Monoclinic AlIn2Ga5As7Sb from first principles

This crystal was modelled from In3Ga5P7Sb (Pm; itself made from GaP by substitution) by replacing P by As, then replacing 33.3% of the In by Al in an ordered pattern.

VASP relaxed the cell in r2SCAN, with PBE PAW potentials (Al, Ga_d, As, In_d, Sb), a 450 eV cutoff, Gaussian smearing of 0.02 eV. That geometry also served for the hybrid M06-SX (VASP). A copy was also relaxed with PBEsol (GPAW).

Computing times, on virtual CPUs of a shared Intel Xeon server
Method | k-points | One run
r2SCAN (VASP) | 4×6×2 | not given
r2SCAN (GPAW) | 4×6×2 | 4.6 min on 8 CPUs
PBEsol (GPAW) | 4×6×2 | 2.6 min on 4 CPUs
SCAN+rVV10 (VASP) | 4×6×2 | not given
HSE06 (VASP) | 2×4×1 | not given
M06-SX (VASP) | 2×4×1 | not given
One run is the wall time to compute the 16-atom cell from scratch, at fixed geometry with those k-points, plus any analysis of its bands, orbitals and charges, which differs between methods.

Spin-orbit coupling is left out of the properties listed below, though the crystal holds Sb. M06-SX is a screened hybrid meta-GGA of the Minnesota family, meant for both molecules and solids.

The crystal is monoclinic (Pm). Its primitive cell in POSCAR format:
AlIn2Ga5As7Sb
1.0
7.1398 0 -0.001
0 4.1221 0
-2.382 0 13.5711
As Ga Al In Sb
7 5 1 2 1
Direct
0.0637 0 0.1909
0.8123 0 0.4306
0.3143 0 0.9505
0.563 0.5 0.1907
0.3071 0.5 0.4293
0.0592 0.5 0.6748
0.8198 0.5 0.9539
0.0042 0 0.0108
0.7508 0 0.2486
0.5014 0.5 0.0083
0.2476 0.5 0.2482
0.9958 0.5 0.4921
0.494 0 0.4809
0.2405 0 0.7557
0.7679 0.5 0.7611
0.5585 0 0.6737

Method | Band gap (eV) | Formation energy (eV/atom) | Volume per atom (Å³)
r2SCAN | 0.00 | −0.376 | 24.96
M06-SX | 0.16 | n/a | n/a
PBEsol | 0.00 | −0.230 | 24.97

It has no band gap in r2SCAN. The tight-binding model GFN1-xTB has no result, as it failed a test of convergence.

At 0 K, the machine-learned potential MACE-MPA-0+D3(BJ) finds no imaginary vibration in a supercell of 32 atoms. Its r2SCAN energy of mixing from In3Ga5As7Sb and Al3Ga5As7Sb in the Pm structure is +8 meV/atom.